Relaxed structures: CrFCl2

In CrFCl2, every Cl atom was replaced by Br or I. Each began in the structure of CrFCl2, and the atoms and the lattice relaxed within its symmetry.

CrFCl2 (Immm), spin-polarized, relaxed in rev-vdW-DF2 (VASP):
{"group": "Immm", "cell": {"a": 3.386, "b": 3.85, "c": 11.488}, "sites": [["Cl", "4j", 0, 0.5, 0.3594], ["Cr", "2a", 0, 0, 0], ["F", "2d", 0, 0.5, 0]]}

CrFBr2 (Immm), held on the lattice of CrFCl2, spin-polarized, relaxed in rev-vdW-DF2 (VASP):
{"group": "Immm", "cell": {"a": 3.386, "b": 3.85, "c": 11.488}, "sites": [["Br", "4j", 0, 0.5, 0.347], ["Cr", "2a", 0, 0, 0], ["F", "2d", 0, 0.5, 0]]}
